Computed properties of Si5Se7 (C2/m)

This crystal was built from Sn5Se7 (C2/m) by replacing Sn by Si.

Method
We optimised the atoms and lattice with plane-wave PBEsol in VASP, keeping the symmetry. We then ran HLE17 (VASP) on the result. For comparison we relaxed it with the machine-learned potential PET-OMat-S.

Computing times, on virtual CPUs of a shared Intel Xeon server
Method | k-points | One run
PBEsol (VASP) | 8×8×3 | 3.1 min on 2 CPUs
HLE17 (VASP) | 8×8×3 | 8.9 min on 2 CPUs
PET-OMat-S | n/a | under 1 s on 1 CPU
One run is the wall time to compute the 12-atom cell from scratch, at fixed geometry with those k-points, plus any analysis of its bands, orbitals and charges, which differs between methods.

HLE17 is the meta-GGA TPSS with its exchange raised by a quarter and its correlation halved, for band gaps. The density of states is a broadened average over interpolated bands, and can be 20% or more from the value at the Fermi level itself. A review of the runs doubts the density of states, as the average over energy may be far from the value at the Fermi level itself, and can even change the other way.

Properties
Property | Method and value
Formation energy (eV/atom) | PBEsol gives −0.163, PET-OMat-S gives −0.121
Volume per atom (Å³) | PBEsol gives 20.51, PET-OMat-S gives 23.49
Bulk modulus (GPa) | PET-OMat-S gives 21
Density of states within 0.4 eV of E_F (states/eV per atom) | PBEsol gives 0.30, HLE17 gives 0.25

It has no band gap in PBEsol, and the states at the Fermi level are mainly Se p and Si s.

Stability
At 0 K, PET-OMat-S finds no imaginary vibration in a supercell of 48 atoms.

Structure
data_Si5Se7
_symmetry_space_group_name_H-M 'C2/m'
_symmetry_Int_Tables_number 12
_cell_length_a 12.216
_cell_length_b 3.598
_cell_length_c 11.529
_cell_angle_alpha 90
_cell_angle_beta 103.7
_cell_angle_gamma 90
loop_
_atom_site_label
_atom_site_fract_x
_atom_site_fract_y
_atom_site_fract_z
Se1 0 0.5 0.5
Se2 0.0135 0 0.7878
Se3 0.2732 0 0.6368
Se4 0.6458 0 0.0407
Si1 0 0 0
Si2 0.1294 0 0.4464
Si3 0.3416 0 0.1721